Relaxed structures: Ba4RhP

In Ba4RhP, a fraction x of the P atoms was replaced by As. Every composition used one cell of 12 atoms with 2 of these sites, and the atoms and the lattice relaxed.

Ba4RhP (P-1), relaxed in PBEsol (GPAW):
{"group": "P-1", "cell": {"a": 4.511, "b": 7.914, "c": 8.026, "alpha": 80.92, "beta": 73.84, "gamma": 89.98}, "sites": [["Ba", "2i", 0.1059, 0.355, 0.7868], ["Ba", "2i", 0.3931, 0.1316, 0.2159], ["P", "1e", 0.5, 0.5, 0], ["Rh", "1a", 0, 0, 0]]}

Ba4RhAs (P-1), relaxed in PBEsol (GPAW) (doubtful):
{"group": "P-1", "cell": {"a": 4.57, "b": 8.037, "c": 8.055, "alpha": 79.84, "beta": 73.74, "gamma": 90.0}, "sites": [["As", "1e", 0.5, 0.5, 0], ["Ba", "2i", 0.1067, 0.3531, 0.7845], ["Ba", "2i", 0.3937, 0.1227, 0.216], ["Rh", "1a", 0, 0, 0]]}
